Relaxed structures: HfO2

In HfO2, one Hf atom in 8 was replaced by Si or La. All runs used one cell of 24 atoms, in which the atoms and the lattice relaxed.

La substituting for Hf in HfO2 (P21/c), 1 in 8, spin-polarized, relaxed in PBEsol (GPAW):
24
Lattice="-4.3498 -0.0333 5.289 5.1951 -5.2062 -0.0195 5.2626 5.2725 -0.0311" pbc="T T T"
O 7.949 1.248 -0.009
O 7.59 -1.35 0.051
O 2.343 -1.286 0.183
O 0.437 0.927 0.765
O 5.646 0.99 0.881
Hf 9.18 -0.19 1.038
Hf 3.937 -0.173 1.093
Hf 1.765 -2.831 1.528
Hf 1.678 2.41 1.508
O 5.298 3.57 1.645
O 5.121 -1.717 1.773
O 3.461 -3.947 2.499
O 3.125 1.186 2.467
O 2.748 4.051 2.62
O 2.809 -1.282 2.761
O 1.244 -3.492 3.408
O 0.968 1.817 3.481
Hf 4.363 -2.395 3.723
La 4.489 2.728 3.727
Hf -3.034 0.117 4.211
Hf 2.101 0.207 4.185
O 5.566 -0.78 4.365
O 0.375 -0.706 4.497
O -1.514 1.326 5.171
